Hexagonal ZnAuSb from first principles

ZnAuSb was modelled from MgAuSb (P63mc) by replacing Mg by Zn.

Method
VASP relaxed the cell in PBEsol, with PBE PAW potentials (Zn, Sb, Au), a 450 eV cutoff, Gaussian smearing of 0.1 eV. That geometry also served for the hybrid HSE06 (VASP). A copy was also relaxed with the machine-learned potential MACE-MPA-0.

Computing times, on virtual CPUs of a shared Intel Xeon server
Method | k-points | One run
PBEsol (VASP) | 9×9×5 | 55 s on 1 CPU
r2SCAN (VASP) | 9×9×5 | 2.3 min on 2 CPUs
OFR2 (VASP) | 9×9×5 | 1.9 min on 1 CPU
HSE06 (VASP) | 8×8×4 | 13 min on 16 CPUs
HSE03 (VASP) | 8×8×4 | 12 min on 16 CPUs
MACE-MPA-0 | n/a | under 1 s on 1 CPU
One run is the wall time to compute the 6-atom cell from scratch, at fixed geometry with those k-points, plus any analysis of its bands, orbitals and charges, which differs between methods. HSE06 (VASP) takes its exact exchange from every second k-point along each axis. HSE03 (VASP) takes its exact exchange from every second k-point along each axis.

PBEsol: This metal's shear constants change too much with the k-mesh or smearing to give. HSE06 tends to make a metal's bands too wide and its moments too large, so a GGA is often nearer to measurement. The density of states is a broadened average over interpolated bands, and can be 20% or more from the value at the Fermi level itself.

Properties
Property | Method and value
Formation energy (eV/atom) | PBEsol gives −0.034, MACE-MPA-0 gives −0.057
Volume per atom (Å³) | PBEsol gives 21.32, MACE-MPA-0 gives 22.48
Bulk modulus (GPa) | MACE-MPA-0 gives 60
Density of states at E_F (states/eV per atom) | PBEsol gives 0.38, HSE06 gives 0.30
Highest phonon at Γ (cm⁻¹) | PBEsol gives 148, MACE-MPA-0 gives 125

It has no band gap in PBEsol. It has none in HSE06 or HSE03 either. Local-orbital PBEsol in the program SIESTA disagrees on the formation energy, giving 0.107 eV/atom.

Stability
At 0 K, MACE-MPA-0 finds no imaginary vibration in a supercell of 24 atoms.

Structure
The crystal is hexagonal (P63mc). Its primitive cell in JSON:
{"lattice_angstrom": [[4.2974, 0.0, 0.0], [-2.1487, 3.7216, 0.0], [0.0, 0.0, 7.9967]], "species": ["Zn", "Zn", "Sb", "Sb", "Au", "Au"], "fractional": [[0.0, 0.0, 0.0016], [0.0, 0.0, 0.5016], [0.3333, 0.6667, 0.7697], [0.6667, 0.3333, 0.2697], [0.3333, 0.6667, 0.1124], [0.6667, 0.3333, 0.6124]]}